Relaxed structures: In3Al3As4Sb2

In In3Al3As4Sb2, one In atom in 9 (next to 2 As and 2 Sb) was replaced by Sn or Pb. All runs used one cell of 36 atoms, in which the atoms and the lattice relaxed.

Sn substituting for In (next to 2 As and 2 Sb) in In3Al3As4Sb2 (Cm), 1 in 9, relaxed in r2SCAN:
36
Lattice="-7.9276 -6.3878 -0.0073 7.9276 -6.3878 0.0073 -2.75 0 9.9014" pbc="T T T"
As 4.88 -8.517 0.023
As -3.019 -6.389 0.066
As 4.909 -4.257 0.073
As 1.476 -10.654 0.604
As 1.476 -6.38 0.604
As 1.459 -2.129 0.588
In 1.314 -8.517 2.157
In -6.628 -6.4 2.157
In 1.3 -4.246 2.164
In -2.68 -10.635 2.683
In -2.68 -6.399 2.683
Sn -2.657 -2.129 2.693
Sb -1.126 -8.517 3.51
Sb -1.131 -4.285 3.548
Sb 6.796 -6.361 3.556
As -4.87 -6.395 4.145
As 3.055 -8.517 4.184
As 3.058 -4.251 4.152
Al -4.985 -8.517 5.48
Al 2.951 -6.371 5.493
Al -4.977 -4.276 5.486
Al -0.903 -8.517 6.148
Al -8.829 -6.392 6.174
Al -0.901 -4.254 6.181
Sb 0.571 -10.642 6.762
Sb 0.571 -6.392 6.762
Sb 0.572 -2.129 6.782
As -3.16 -8.517 7.18
As 4.766 -6.381 7.189
As -3.161 -4.266 7.182
In -3.364 -2.129 8.748
In -3.345 -10.642 8.778
In -3.345 -6.392 8.778
Al -6.985 -8.517 9.398
Al 0.932 -6.371 9.383
Al -6.996 -4.276 9.376

Sn substituting for In (next to 2 As and 2 Sb) in In3Al3As4Sb2 (Cm), 1 in 9, relaxed in PBEsol:
36
Lattice="-7.8905 -6.3969 -0.0218 7.8905 -6.3969 0.0218 -2.719 0 9.8331" pbc="T T T"
As 4.857 -8.529 0.062
As -3.003 -6.403 0.053
As 4.888 -4.259 0.074
As 1.459 -10.674 0.6
As 1.459 -6.385 0.6
As 1.448 -2.132 0.593
In 1.308 -8.529 2.121
In -6.596 -6.409 2.125
In 1.294 -4.252 2.147
In -2.669 -10.635 2.651
In -2.669 -6.423 2.651
Sn -2.617 -2.132 2.682
Sb -1.115 -8.529 3.482
Sb 6.758 -6.35 3.54
Sb -1.132 -4.311 3.518
As 3.043 -8.529 4.139
As -4.848 -6.405 4.106
As 3.042 -4.256 4.128
Al -4.947 -8.529 5.431
Al -4.932 -4.279 5.43
Al 2.958 -6.382 5.452
Al -0.885 -8.529 6.112
Al -8.772 -6.401 6.129
Al -0.881 -4.26 6.151
Sb 0.584 -10.65 6.717
Sb 0.584 -6.408 6.717
Sb 0.579 -2.132 6.731
As -3.136 -8.529 7.14
As -3.142 -4.266 7.147
As 4.749 -6.396 7.169
In -3.31 -10.657 8.716
In -3.31 -6.401 8.716
In -3.332 -2.132 8.707
Al -6.922 -8.529 9.325
Al 0.96 -6.375 9.336
Al -6.931 -4.286 9.314

Pb substituting for In (next to 2 As and 2 Sb) in In3Al3As4Sb2 (Cm), 1 in 9, relaxed in r2SCAN:
36
Lattice="-7.9424 -6.3993 0.0018 7.9424 -6.3993 -0.0018 -2.7663 0 9.9174" pbc="T T T"
As -3.023 -6.397 0.072
As 4.92 -4.268 0.07
As 1.488 -10.662 0.609
As 1.488 -6.403 0.609
As 1.465 -2.133 0.591
In 1.29 -8.532 2.18
In -6.626 -6.402 2.165
In 1.316 -4.263 2.163
In -2.69 -10.662 2.694
In -2.69 -6.403 2.694
Pb -2.672 -2.133 2.673
Sb -1.156 -8.532 3.515
Sb 6.849 -6.328 3.562
Sb -1.093 -4.337 3.564
As 2.987 -8.532 4.232
As -4.877 -6.403 4.161
As 3.065 -4.263 4.159
Al -4.999 -8.532 5.493
Al 2.932 -6.381 5.509
Al -5.011 -4.285 5.511
Al -0.917 -8.532 6.155
Al -8.852 -6.404 6.193
Al -0.91 -4.261 6.191
Sb 0.548 -10.667 6.771
Sb 0.548 -6.398 6.771
Sb 0.566 -2.133 6.79
As -3.175 -8.532 7.199
As 4.769 -6.382 7.193
As -3.173 -4.283 7.195
In -3.36 -2.133 8.742
In -3.358 -10.659 8.802
In -3.358 -6.406 8.802
Al -7.007 -8.532 9.419
Al 0.923 -6.383 9.385
Al -7.019 -4.283 9.387
As 2.128 -8.532 9.825

Pb substituting for In (next to 2 As and 2 Sb) in In3Al3As4Sb2 (Cm), 1 in 9, relaxed in PBEsol:
36
Lattice="-7.9094 -6.3844 -0.0047 7.9094 -6.3844 0.0047 -2.7466 0 9.8767" pbc="T T T"
As -3.009 -6.383 0.069
As 4.9 -4.257 0.074
As 1.473 -10.64 0.606
As 1.473 -6.385 0.606
As 1.448 -2.128 0.587
In -6.602 -6.39 2.148
In 1.29 -8.512 2.163
In 1.307 -4.251 2.153
In -2.675 -10.634 2.678
In -2.675 -6.39 2.678
Pb -2.643 -2.128 2.667
Sb -1.145 -8.512 3.499
Sb -1.086 -12.688 3.559
Sb -1.086 -4.337 3.559
As -4.856 -6.39 4.133
As 3.054 -4.251 4.137
As 2.98 -8.512 4.206
Al -4.969 -8.512 5.46
Al 2.931 -6.365 5.479
Al -4.978 -4.275 5.474
Al -0.906 -8.512 6.132
Al -8.807 -6.39 6.175
Al -0.898 -4.251 6.18
Sb 0.559 -10.639 6.74
Sb 0.559 -6.386 6.74
Sb 0.577 -2.128 6.763
As -3.16 -8.512 7.175
As 4.748 -6.368 7.178
As -3.161 -4.273 7.173
In -3.349 -2.128 8.71
In -3.339 -10.633 8.766
In -3.339 -6.392 8.766
Al 0.928 -6.365 9.349
Al -6.981 -4.275 9.344
Al -6.969 -8.512 9.378
As 2.122 -8.512 9.805
